Crystal record: Zr3Pb3C4Ge2 (Pmm2)

Zr3Pb3C4Ge2 was modelled from Sn3Si3C4Ge2 (Pmm2; itself made from SiC by substitution) by replacing Si by Pb, then replacing Sn by Zr.

PBEsol: plane-wave DFT (VASP), gave the structure
HSE06: hybrid DFT (VASP), at the PBEsol geometry
PET-OMAD-S: machine-learned potential, relaxed for itself
r2SCAN: meta-GGA DFT (VASP), at the PBEsol geometry

Computing times, on virtual CPUs of a shared AMD EPYC server
Method | k-points | One run
PBEsol (VASP) | 8×8×2 | 3.7 min on 8 CPUs
r2SCAN (VASP) | 8×8×2 | 5.8 min on 8 CPUs
HSE06 (VASP) | 8×8×2 | 80 min on 16 CPUs
PET-OMAD-S | n/a | under 1 s on 1 CPU
One run is the wall time to compute the 12-atom cell from scratch, at fixed geometry with those k-points, plus any analysis of its bands, orbitals and charges, which differs between methods. HSE06 (VASP) takes its exact exchange from every second k-point along each axis.

A machine-learned potential finds that this structure, once disturbed, distorts and gains at least 208 meV per atom. The formation energy's elemental references include diamond-cubic C. HSE06 tends to make a metal's bands too wide and its moments too large, so a GGA is often nearer to measurement. The density of states is a broadened average over interpolated bands, and can be 20% or more from the value at the Fermi level itself.

The crystal is orthorhombic (Pmm2). Its primitive cell in extended XYZ format, in Å:
12
Lattice="3.6446 0 0 0 3.6549 0 0 0 18.4911" pbc="T T T"
C 0 0 0.556
C 1.822 1.827 3.367
C 0 0 5.774
C 1.822 1.827 8.529
Pb 0 1.827 7.153
Pb 1.822 0 9.892
Pb 0 1.827 1.982
Ge 0 0 12.037
Ge 1.822 1.827 15.919
Zr 1.822 0 4.576
Zr 0 1.827 14.027
Zr 1.822 0 17.889

At 0 K, PET-OMAD-S finds it unstable, with imaginary vibration at the zone centre (down to 64i cm⁻¹). In PBEsol it is unstable against its elements.

Method | Formation energy (eV/atom) | Volume per atom (Å³) | Density of states within 0.4 eV of E_F (states/eV per atom)
PBEsol | 0.735 | 20.53 | 0.46
HSE06 | n/a | n/a | 0.31
PET-OMAD-S | 0.718 | 20.49 | n/a
r2SCAN | n/a | n/a | 0.41

It has no band gap in PBEsol. It has none in HSE06 either.